Relaxed structures: Mo3Si

One point defect at a time was put into Mo3Si: Si vacancy; Mo-on-Si antisite; Mo vacancy. The perfect cell has 32 atoms. Its lattice was held, and the atoms relaxed.

A neutral Si vacancy in Mo3Si (Pm-3n), 32-atom cell, relaxed in PBE (VASP):
{"group": "Im-3", "cell": {"a": 9.813}, "sites": [["Mo", "24g", 0, 0.1242, 0.2472], ["Mo", "24g", 0, 0.3743, 0.2497], ["Si", "6b", 0, 0, 0.5], ["Si", "8c", 0.25, 0.25, 0.25]]}

A neutral Mo-on-Si antisite in Mo3Si (Pm-3n), 32-atom cell, relaxed in PBE (VASP):
{"group": "Im-3", "cell": {"a": 9.813}, "sites": [["Mo", "2a", 0, 0, 0], ["Mo", "24g", 0, 0.1258, 0.2534], ["Mo", "24g", 0, 0.3746, 0.2476], ["Si", "6b", 0, 0, 0.5], ["Si", "8c", 0.25, 0.25, 0.25]]}

A neutral Mo vacancy in Mo3Si (Pm-3n), 32-atom cell, relaxed in PBE (VASP):
{"group": "I-4m2", "cell": {"a": 9.813, "c": 9.813}, "sites": [["Mo", "2a", 0, 0, 0], ["Mo", "2b", 0, 0, 0.5], ["Mo", "2d", 0, 0.5, 0.75], ["Mo", "4e", 0, 0, 0.2497], ["Mo", "4f", 0, 0.5, 0.0148], ["Mo", "16j", 0.1246, 0.2502, 0.1239], ["Mo", "16j", 0.1248, 0.2499, 0.6239], ["Si", "8i", 0, 0.2539, 0.874], ["Si", "8i", 0, 0.2561, 0.3708]]}
